Crystal record: V8Mn2O15F5 (Amm2)

The starting structure is that of V2O3F (Amm2), with the V on one of its sites replaced by Mn.

Method
VASP relaxed the atoms and the lattice in PBE+U, with PBE PAW potentials (O, F, V_pv, Mn_pv), a 520 eV cutoff, Gaussian smearing of 0.05 eV, U = 3.25 eV on V d, U = 3.9 eV on Mn d and 2×5×5 k-points along the computed cell's own vectors. r2SCAN was run once at that geometry, with no U, from the same starting spins. The spins are collinear and spin–orbit coupling is left out, so no moment has an orbital part. An atom's moment is the part within a sphere round it, so the atoms' moments needn't add up to the cell's. In a test, such moments on V to Ni lay typically 0.2 to 0.4 μB from measured ordered moments. In a test, a search of spin orders like the one below ended with antiparallel spins for three in four known antiferromagnets, and with parallel ones for seven in eight ferromagnets.

Computing times, on virtual CPUs of a shared Intel Xeon server
Method | k-points | Work | Runs | Total CPU time
PBE+U (VASP) | 2×5×5 | 1 cell of 30 atoms, relaxed | 6 | 15 h
r2SCAN (VASP) | 2×5×5 | 1 cell of 30 atoms, fixed geometry | 1 | 3.8 h
A total includes any relaxation, mostly from another method's geometry, and further runs for band edges, spin states, other properties or references, whose cells and meshes can differ.

In a metal, r2SCAN tends to overstate moments. The PBE+U formation energy is against the pure elements, each relaxed by the same method but with no U on V or Mn. It includes the fitted corrections of Wang et al. (2021) that the Materials Project uses: −0.687 eV for each O, −0.462 eV for each F, −1.700 eV for each V and −1.668 eV for each Mn. In a test on known compounds, such values lay typically 0.05 eV per atom from measured enthalpies, and over 0.18 in one case of ten. It doesn't show whether the crystal is stable against other compounds.

Results
Property | Method and value
Net spin moment of the 30-atom cell | PBE+U gives 19.00 μB, r2SCAN gives 19.00 μB
Formation energy | PBE+U gives −2.569 eV/atom
Volume | PBE+U gives 11.05 Å³ per atom

In PBE+U the state given has parallel spins, and no gap or one of under 0.1 eV. Its spins started with sizes of 3 μB on V and 5 μB on Mn. The crystal was first relaxed from a start with parallel spins, and two other patterns of signs were then tried at that geometry. The first state is the one given. The nearest other had antiparallel spins that cancel, and lay 34 meV per atom of Mn or V above it. An order that wasn't tried may lie lower. The relaxation kept the symmetry of the atoms and their starting spins. Any distortions of under 0.02 Å were then averaged out.

Structure
The crystal is orthorhombic (Amm2). Its 30-atom cell in POSCAR format:
V8Mn2O15F5
1.0
15.2903 0 0
0 3.2017 3.3847
0 -3.2017 3.3847
O F V Mn
15 5 8 2
Direct
0.6963 0.7951 0.7951
0.9061 0.7942 0.7942
0.3037 0.7951 0.7951
0.0939 0.7942 0.7942
0.5991 0.6889 0.3031
0.4009 0.6889 0.3031
0.1991 0.69 0.3112
0 0.708 0.2939
0.8009 0.69 0.3112
0.5991 0.3031 0.6889
0.4009 0.3031 0.6889
0.1991 0.3112 0.69
0 0.2939 0.708
0.8009 0.3112 0.69
0.5 0.1914 0.1914
0.5 0.7937 0.7937
0.3027 0.2052 0.2052
0.0938 0.2057 0.2057
0.6973 0.2052 0.2052
0.9062 0.2057 0.2057
0.3999 0.997 0.997
0.6001 0.997 0.997
0 0.983 0.983
0.5 0.4541 0.4541
0.1025 0.5249 0.5249
0.8975 0.5249 0.5249
0.6979 0.5334 0.5334
0.3021 0.5334 0.5334
0.1997 0.9895 0.9895
0.8003 0.9895 0.9895

Spin moments in μB, in the same order of atoms:
PBE+U: −0.10 −0.09 −0.10 −0.09 −0.05 −0.05 −0.09 −0.08 −0.09 −0.05 −0.05 −0.09 −0.08 −0.09 −0.08 0.00 0.01 0.01 0.01 0.01 1.87 1.87 1.16 1.16 1.23 1.23 1.20 1.20 4.28 4.28
r2SCAN: −0.10 −0.11 −0.10 −0.11 −0.07 −0.07 −0.08 −0.09 −0.08 −0.07 −0.07 −0.08 −0.09 −0.08 −0.10 0.01 0.02 0.02 0.02 0.02 1.77 1.77 1.36 1.27 1.24 1.24 1.24 1.24 4.10 4.10